Relaxed structures: MgZnO2

In MgZnO2, every Mg atom was replaced by Ca, Cu or Cd. Each began in the structure of MgZnO2, and the atoms and the lattice relaxed within its symmetry.

CdZnO2 (Cm), held on the lattice of MgZnO2, relaxed in PBE (VASP):
{"group": "Cm", "cell": {"a": 11.871, "b": 3.303, "c": 5.677, "beta": 118.12}, "sites": [["Cd", "2a", 0.2859, 0, 0.5958], ["Cd", "2a", 0.4695, 0, 0.189], ["O", "2a", 0.0361, 0.5, 0.8807], ["O", "2a", 0.0819, 0, 0.4092], ["O", "2a", 0.2643, 0, 0.9529], ["O", "2a", 0.3467, 0.5, 0.4423], ["Zn", "2a", 0.0338, 0, 0.6909], ["Zn", "2a", 0.2212, 0.5, 0.0786]]}
